Hf3Zn5 (Pmmm)

This crystal was modelled from Ti3Ga5 (Pmmm) by replacing Ti by Hf, then replacing Ga by Zn.

Method
VASP relaxed the cell in r2SCAN, with PBE PAW potentials (Zn, Hf_pv), a 450 eV cutoff, Gaussian smearing of 0.1 eV. That geometry also served for the hybrid HSE06 (VASP). A copy was also relaxed with the machine-learned potential SevenNet-l3i5.

Computing times, on virtual CPUs of a shared Intel Xeon server
Method | k-points | One run
r2SCAN (VASP) | 10×9×5 | not given
r2SCAN (GPAW) | 10×9×5 | 3.6 min on 8 CPUs
OFR2 (VASP) | 10×9×5 | not given
HSE06 (VASP) | 8×8×4 | not given
SevenNet-l3i5 | n/a | under 1 s on 1 CPU
One run is the wall time to compute the 8-atom cell from scratch, at fixed geometry with those k-points, plus any analysis of its bands, orbitals and charges, which differs between methods. HSE06 (VASP) takes its exact exchange from every second k-point along each axis.

HSE06 tends to make a metal's bands too wide and its moments too large, so a GGA is often nearer to measurement. The density of states is a broadened average over interpolated bands, and can be 20% or more from the value at the Fermi level itself.

Structure
The crystal is orthorhombic (Pmmm). Its primitive cell in POSCAR format:
Hf3Zn5
1.0
4.1909 0 0
0 3.8243 0
0 0 8.3932
Hf Zn
3 5
Direct
0 0 0
0.5 0 0.2582
0.5 0 0.7418
0 0 0.5
0.5 0.5 0
0.5 0.5 0.5
0 0.5 0.2638
0 0.5 0.7362

Stability
At 0 K, SevenNet-l3i5 finds a vibration that is very soft or unstable.

Properties
Method | Formation energy (eV/atom) | Volume per atom (Å³) | Bulk modulus (GPa) | Density of states at E_F (states/eV per atom)
r2SCAN | −0.178 | 16.81 | n/a | 0.58
HSE06 | n/a | n/a | n/a | 0.42
SevenNet-l3i5 | −0.161 | 17.54 | 103 | n/a

It has no band gap in r2SCAN, and the states at the Fermi level are mainly Hf d. It has none in HSE06 either.